Relaxed structures: YBO2Se

Films of YBO2Se with (100) faces were cut to different thicknesses. Each has the bulk's composition, and bare surfaces. The in-plane lattice was held at the bulk's, and all atoms relaxed.

The (100) surface of YBO2Se (Cmc21), 5.6 Å film, relaxed in HSE06 (VASP):
20
Lattice="4.1717 0 0 0 16.5785 0 0 0 15.7897" pbc="T T F"
O 2.011 6.382 6.347
O 4.097 10.197 6.347
Se 2.075 3.278 6.403
B 2.449 7.625 6.411
O 3.832 7.766 6.436
O 1.746 8.812 6.436
B 0.363 8.953 6.411
Se 4.161 13.301 6.403
Y 0.005 5.266 6.728
Y 2.091 11.312 6.728
Y 2.091 3.023 9.061
Y 0.005 13.556 9.061
O 1.746 0.523 9.354
B 0.363 0.664 9.379
O 4.097 1.908 9.442
Se 4.161 5.012 9.387
Se 2.075 11.567 9.387
O 2.011 14.671 9.442
B 2.449 15.914 9.379
O 3.832 16.055 9.354

The (100) surface of YBO2Se (Cmc21), 5.6 Å film, relaxed in PBEsol (Quantum ESPRESSO):
20
Lattice="4.1647 0 0 0 16.4386 0 0 0 15.7897" pbc="T T F"
O 2.005 6.307 6.327
O 4.088 10.131 6.327
Se 2.063 3.23 6.423
B 2.45 7.553 6.426
B 0.368 8.885 6.426
Se 4.145 13.209 6.423
O 3.84 7.684 6.469
O 1.758 8.754 6.469
Y 4.16 5.215 6.725
Y 2.078 11.224 6.725
Y 2.078 3.004 9.065
Y 4.16 13.434 9.065
O 1.758 0.535 9.321
O 3.84 15.904 9.321
B 0.368 0.666 9.364
Se 4.145 4.99 9.367
Se 2.063 11.449 9.367
B 2.45 15.772 9.364
O 4.088 1.912 9.463
O 2.005 14.526 9.463

The (100) surface of YBO2Se (Cmc21), 5.6 Å film, relaxed in r2SCAN (VASP):
20
Lattice="4.1827 0 0 0 16.4769 0 0 0 15.7897" pbc="T T F"
O 2.016 6.328 6.308
O 4.108 10.149 6.308
Se 2.078 3.214 6.422
B 2.457 7.573 6.38
O 3.845 7.712 6.407
O 1.754 8.764 6.407
B 0.366 8.904 6.38
Se 4.169 13.263 6.422
Y 0.002 5.219 6.702
Y 2.094 11.258 6.702
Y 2.094 3.019 9.088
Y 0.002 13.458 9.088
O 1.754 0.526 9.382
B 0.366 0.666 9.41
Se 4.169 5.025 9.367
Se 2.078 11.452 9.367
B 2.457 15.811 9.41
O 3.845 15.951 9.382
O 4.108 1.911 9.482
O 2.016 14.566 9.482

The (100) surface of YBO2Se (Cmc21), 8.4 Å film, relaxed in HSE06 (VASP):
30
Lattice="4.1717 0 0 0 16.5785 0 0 0 18.5794" pbc="T T F"
O 2.002 6.383 6.137
O 4.088 10.196 6.137
B 2.442 7.624 6.212
B 0.357 8.954 6.212
O 3.826 7.765 6.252
O 1.74 8.814 6.252
Se 2.075 3.316 6.504
Se 4.161 13.262 6.504
Y 0.01 5.237 6.594
Y 2.096 11.342 6.594
O 1.748 0.511 9.29
B 0.37 0.671 9.29
O 4.122 1.928 9.29
Y 2.102 2.966 9.29
Se 4.151 5.264 9.29
Se 2.065 11.315 9.29
Y 0.016 13.612 9.29
O 2.036 14.651 9.29
B 2.456 15.908 9.29
O 3.834 16.067 9.29
Y 0.01 5.237 11.985
Y 2.096 11.342 11.985
Se 2.075 3.316 12.075
Se 4.161 13.262 12.075
O 3.826 7.765 12.328
O 1.74 8.814 12.328
O 2.002 6.383 12.442
B 2.442 7.624 12.367
B 0.357 8.954 12.367
O 4.088 10.196 12.442

The (100) surface of YBO2Se (Cmc21), 8.4 Å film, relaxed in PBEsol (Quantum ESPRESSO):
30
Lattice="4.1647 0 0 0 16.4386 0 0 0 18.5794" pbc="T T F"
O 1.997 6.311 6.137
O 4.079 10.128 6.137
B 2.446 7.553 6.248
B 0.363 8.885 6.248
O 3.837 7.682 6.306
O 1.754 8.757 6.306
Se 2.063 3.277 6.527
Se 4.145 13.162 6.527
Y 0 5.19 6.611
Y 2.082 11.248 6.611
O 1.758 0.523 9.29
B 0.372 0.673 9.29
O 4.108 1.933 9.29
Y 2.088 2.954 9.29
Se 4.137 5.231 9.29
Se 2.054 11.207 9.29
Y 0.005 13.484 9.29
O 2.026 14.506 9.29
B 2.455 15.766 9.29
O 3.84 15.915 9.29
Y 0 5.19 11.969
Y 2.082 11.248 11.969
Se 2.063 3.277 12.052
Se 4.145 13.162 12.052
B 2.446 7.553 12.331
O 3.837 7.682 12.273
O 1.754 8.757 12.273
B 0.363 8.885 12.331
O 1.997 6.311 12.442
O 4.079 10.128 12.442

The (100) surface of YBO2Se (Cmc21), 8.4 Å film, relaxed in r2SCAN (VASP):
30
Lattice="4.1827 0 0 0 16.4769 0 0 0 18.5794" pbc="T T F"
O 2.007 6.332 6.12
O 4.098 10.145 6.12
B 2.452 7.573 6.217
B 0.36 8.904 6.217
O 3.84 7.71 6.266
O 1.749 8.767 6.266
Se 2.077 3.265 6.502
Se 4.169 13.212 6.502
Y 0.006 5.194 6.584
Y 2.097 11.283 6.584
O 1.756 0.514 9.29
B 0.373 0.671 9.29
O 4.132 1.929 9.29
Y 2.106 2.958 9.29
Se 4.16 5.269 9.29
Se 2.069 11.208 9.29
Y 0.014 13.519 9.29
O 2.041 14.548 9.29
B 2.464 15.806 9.29
O 3.847 15.963 9.29
Y 0.006 5.194 11.995
Y 2.097 11.283 11.995
Se 2.077 3.265 12.077
Se 4.169 13.212 12.077
O 3.84 7.71 12.313
O 1.749 8.767 12.313
B 2.452 7.573 12.362
B 0.36 8.904 12.362
O 2.007 6.332 12.46
O 4.098 10.145 12.46

The (100) surface of YBO2Se (Cmc21), 11.2 Å film, relaxed in HSE06 (VASP):
40
Lattice="4.1717 0 0 0 16.5785 0 0 0 21.369" pbc="T T F"
O 2.001 6.386 6.229
O 4.087 10.193 6.229
B 2.443 7.626 6.286
O 3.827 7.764 6.315
O 1.741 8.815 6.315
B 0.358 8.953 6.286
Se 2.072 3.313 6.423
Se 4.158 13.265 6.423
Y 0.004 5.248 6.639
Y 2.09 11.33 6.639
O 1.749 0.515 9.167
B 0.37 0.667 9.173
O 4.115 1.917 9.2
Y 2.097 2.97 9.167
Y 0.011 13.609 9.167
O 2.03 14.661 9.2
B 2.456 15.912 9.173
O 3.835 16.064 9.167
Se 4.151 5.151 9.333
Se 2.065 11.427 9.333
Se 2.065 3.138 12.036
Se 4.151 13.44 12.036
Y 0.011 5.32 12.202
O 2.03 6.372 12.169
B 2.456 7.622 12.196
O 3.835 7.775 12.202
O 1.749 8.804 12.202
B 0.37 8.956 12.196
O 4.115 10.206 12.169
Y 2.097 11.259 12.202
Y 2.09 3.041 14.73
Y 0.004 13.537 14.73
Se 4.158 4.976 14.946
Se 2.072 11.602 14.946
O 1.741 0.526 15.054
B 0.358 0.663 15.083
O 4.087 1.903 15.14
O 2.001 14.675 15.14
B 2.443 15.915 15.083
O 3.827 16.053 15.054

The (100) surface of YBO2Se (Cmc21), 11.2 Å film, relaxed in PBEsol (Quantum ESPRESSO):
40
Lattice="4.1647 0 0 0 16.4386 0 0 0 21.369" pbc="T T F"
O 1.996 6.312 6.238
O 4.079 10.127 6.238
B 2.447 7.555 6.332
B 0.364 8.884 6.332
O 3.838 7.681 6.38
O 1.755 8.758 6.38
Se 2.058 3.272 6.464
Se 4.141 13.167 6.464
Y 4.158 5.197 6.667
Y 2.076 11.241 6.667
O 1.761 0.527 9.194
B 0.374 0.669 9.2
O 4.104 1.923 9.225
Y 2.084 2.958 9.184
Y 0.001 13.481 9.184
O 2.022 14.515 9.225
B 2.457 15.77 9.2
O 3.843 15.911 9.194
Se 4.136 5.123 9.341
Se 2.054 11.316 9.341
Se 2.054 3.097 12.028
Se 4.136 13.342 12.028
O 2.022 6.296 12.144
O 4.104 10.143 12.144
Y 0.001 5.262 12.185
B 2.457 7.551 12.169
O 3.843 7.692 12.175
O 1.761 8.746 12.175
B 0.374 8.888 12.169
Y 2.084 11.177 12.185
Y 2.076 3.022 14.702
Y 4.158 13.417 14.702
Se 4.141 4.947 14.905
Se 2.058 11.491 14.905
O 1.755 0.539 14.989
B 0.364 0.664 15.037
B 2.447 15.774 15.037
O 3.838 15.9 14.989
O 4.079 1.908 15.131
O 1.996 14.531 15.131

The (100) surface of YBO2Se (Cmc21), 11.2 Å film, relaxed in r2SCAN (VASP):
40
Lattice="4.1827 0 0 0 16.4769 0 0 0 21.369" pbc="T T F"
O 2.007 6.334 6.211
O 4.099 10.142 6.211
B 2.454 7.575 6.292
O 3.843 7.709 6.33
O 1.751 8.768 6.33
B 0.362 8.902 6.292
Se 2.073 3.26 6.429
Se 4.165 13.217 6.429
Y 0.001 5.202 6.623
Y 2.092 11.275 6.623
O 1.756 0.517 9.157
B 0.372 0.668 9.17
O 4.125 1.92 9.212
Y 2.1 2.963 9.176
Y 0.009 13.514 9.176
O 2.034 14.557 9.212
B 2.463 15.809 9.17
O 3.848 15.96 9.157
Se 4.159 5.158 9.322
Se 2.067 11.319 9.322
Se 2.067 3.08 12.047
Se 4.159 13.396 12.047
Y 0.009 5.275 12.193
O 2.034 6.319 12.157
B 2.463 7.571 12.199
O 3.848 7.721 12.212
O 1.756 8.756 12.212
B 0.372 8.906 12.199
O 4.125 10.158 12.157
Y 2.1 11.202 12.193
Y 2.092 3.037 14.746
Y 0.001 13.44 14.746
Se 4.165 4.979 14.94
Se 2.073 11.498 14.94
O 1.751 0.53 15.039
O 3.843 15.947 15.039
B 0.362 0.663 15.077
B 2.454 15.814 15.077
O 4.099 1.904 15.158
O 2.007 14.573 15.158
